Relaxed structures: BaHfSe3

Films of BaHfSe3 were cut with (001), (010) or (110) faces. Each has the bulk's composition, and bare surfaces. Indices refer to the conventional cell of the ordered crystal (Cmcm). The in-plane lattice was held at the bulk's, and all atoms relaxed.

BaHfSe3 (Cmcm), relaxed in PBEsol:
{"group": "Cmcm", "cell": {"a": 5.147, "b": 21.402, "c": 5.198}, "sites": [["Ba", "4c", 0, 0.159, 0.75], ["Hf", "4c", 0, 0.4271, 0.75], ["Se", "4c", 0, 0.0637, 0.25], ["Se", "4c", 0, 0.3089, 0.75], ["Se", "4c", 0, 0.4408, 0.25]]}

The (001) surface of BaHfSe3 (Cmcm), 10.4 Å film, relaxed in HSE06:
20
Lattice="11.1638 0.0114 0 -1.2154 5.0542 0 0 0 20.7968" pbc="T T F"
Se 1.301 0.313 6.039
Se 9.181 2.208 6.364
Hf 0.769 2.858 6.568
Se 3.248 3.454 6.77
Ba 6.391 4.21 6.944
Ba 3.314 0.797 8.84
Hf 9.017 2.168 8.925
Se 6.514 1.566 9.057
Se 0.529 2.8 9.071
Se 8.517 4.721 9.253
Se 1.431 0.344 11.543
Se 9.42 2.265 11.726
Se 3.434 3.499 11.74
Hf 0.931 2.897 11.871
Ba 6.634 4.269 11.957
Ba 3.557 0.855 13.852
Se 6.7 1.611 14.027
Hf 9.18 2.207 14.229
Se 0.768 2.858 14.433
Se 8.648 4.753 14.757

The (001) surface of BaHfSe3 (Cmcm), 10.4 Å film, relaxed in PBEsol:
20
Lattice="11.0061 -0.0002 0 -1.2034 5.0043 0 0 0 20.7968" pbc="T T F"
Se 1.277 0.307 6.12
Se 9.043 2.175 6.394
Hf 0.756 2.829 6.619
Se 3.228 3.423 6.837
Ba 6.31 4.164 7.004
Ba 3.264 0.785 8.894
Hf 8.898 2.14 8.95
Se 6.41 1.541 9.121
Se 0.544 2.778 9.105
Se 8.454 4.68 9.264
Se 1.349 0.324 11.533
Se 9.258 2.226 11.692
Se 3.393 3.463 11.676
Hf 0.904 2.864 11.847
Ba 6.539 4.219 11.902
Ba 3.493 0.84 13.792
Se 6.574 1.581 13.96
Hf 9.047 2.176 14.178
Se 0.76 2.83 14.402
Se 8.526 4.697 14.677

The (001) surface of BaHfSe3 (Cmcm), 10.4 Å film, relaxed in r2SCAN:
20
Lattice="11.1873 0.0186 0 -1.2147 5.0512 0 0 0 20.7968" pbc="T T F"
Se 1.315 0.316 6.049
Se 9.207 2.214 6.363
Hf 0.791 2.862 6.577
Se 3.271 3.458 6.788
Ba 6.412 4.214 6.937
Ba 3.341 0.804 8.892
Hf 9.055 2.178 8.92
Se 6.546 1.574 9.1
Se 0.538 2.801 9.073
Se 8.562 4.731 9.231
Se 1.41 0.339 11.566
Se 9.435 2.269 11.724
Se 3.426 3.496 11.697
Hf 0.917 2.892 11.877
Ba 6.631 4.266 11.904
Ba 3.56 0.856 13.86
Se 6.701 1.611 14.009
Hf 9.182 2.208 14.22
Se 0.765 2.856 14.434
Se 8.657 4.754 14.748

The (010) surface of BaHfSe3 (Cmcm), 10.7 Å film, relaxed in HSE06:
10
Lattice="5.2536 0 0 0 5.1982 0 0 0 21.179" pbc="T T F"
Se 1.313 0 6.433
Ba 3.94 2.599 7.215
Hf 1.313 0 8.949
Se 1.313 2.599 9.183
Se 3.94 0 9.318
Se 1.313 0 11.861
Se 3.94 2.599 11.996
Hf 3.94 0 12.23
Ba 1.313 2.599 13.964
Se 3.94 0 14.746

The (010) surface of BaHfSe3 (Cmcm), 10.7 Å film, relaxed in PBEsol:
10
Lattice="5.1986 0 0 0 5.1469 0 0 0 21.179" pbc="T T F"
Se 1.3 0 6.465
Ba 3.899 2.573 7.268
Hf 1.3 0 8.971
Se 1.3 2.573 9.245
Se 3.899 0 9.323
Se 1.3 0 11.856
Se 3.899 2.573 11.934
Hf 3.899 0 12.208
Ba 1.3 2.573 13.911
Se 3.899 0 14.715

The (010) surface of BaHfSe3 (Cmcm), 10.7 Å film, relaxed in r2SCAN:
10
Lattice="5.2488 0 0 0 5.1952 0 0 0 21.179" pbc="T T F"
Se 1.312 0 6.43
Ba 3.937 2.598 7.19
Hf 1.312 0 8.952
Se 1.312 2.598 9.181
Se 3.937 0 9.31
Se 1.312 0 11.869
Se 3.937 2.598 11.998
Hf 3.937 0 12.227
Ba 1.312 2.598 13.989
Se 3.937 0 14.749

The (110) surface of BaHfSe3 (Cmcm), 10.0 Å film, relaxed in HSE06:
20
Lattice="5.2536 0 0 0 11.1638 0 0 0 22.3713" pbc="T T F"
Se 3.94 1.928 6.273
Ba 1.313 3.553 7.283
Se 1.313 6.616 7.981
Se 3.94 9.428 8.069
Hf 3.94 0.972 8.568
Hf 1.313 9.006 8.686
Se 1.313 0.607 8.773
Se 3.94 3.322 9.738
Ba 3.94 6.563 10.439
Se 1.313 8.664 11.073
Se 3.94 0.058 11.298
Ba 1.313 2.159 11.933
Se 1.313 5.401 12.633
Se 3.94 8.116 13.598
Hf 3.94 10.881 13.686
Hf 1.313 7.751 13.804
Se 1.313 10.458 14.303
Se 3.94 2.106 14.39
Ba 3.94 5.169 15.088
Se 1.313 6.795 16.098

The (110) surface of BaHfSe3 (Cmcm), 10.0 Å film, relaxed in PBEsol:
20
Lattice="5.1986 0 0 0 11.0061 0 0 0 22.3713" pbc="T T F"
Se 3.899 1.875 6.324
Ba 1.3 3.466 7.338
Se 1.3 6.46 8.102
Se 3.899 9.235 8.092
Hf 3.899 0.925 8.619
Hf 1.3 8.868 8.709
Se 1.3 0.598 8.818
Se 3.899 3.268 9.779
Ba 3.899 6.472 10.468
Se 1.3 8.597 11.099
Se 3.899 0.003 11.273
Ba 1.3 2.127 11.903
Se 1.3 5.331 12.592
Se 3.899 8.001 13.554
Hf 3.899 10.738 13.662
Hf 1.3 7.675 13.753
Se 3.899 2.14 14.27
Se 1.3 10.37 14.279
Ba 3.899 5.134 15.033
Se 1.3 6.724 16.048

The (110) surface of BaHfSe3 (Cmcm), 10.0 Å film, relaxed in r2SCAN:
20
Lattice="5.2488 0 0 0 11.1873 0 0 0 22.3713" pbc="T T F"
Se 3.937 1.908 6.273
Ba 1.312 3.559 7.281
Se 1.312 6.626 7.986
Se 3.937 9.438 8.068
Hf 3.937 0.96 8.57
Hf 1.312 9.024 8.678
Se 1.312 0.605 8.772
Se 3.937 3.323 9.734
Ba 3.937 6.568 10.44
Se 1.312 8.688 11.065
Se 3.937 0.053 11.306
Ba 1.312 2.173 11.931
Se 1.312 5.418 12.638
Se 3.937 8.136 13.6
Hf 3.937 10.904 13.693
Hf 1.312 7.781 13.801
Se 1.312 10.49 14.303
Se 3.937 2.115 14.385
Ba 3.937 5.182 15.091
Se 1.312 6.833 16.099
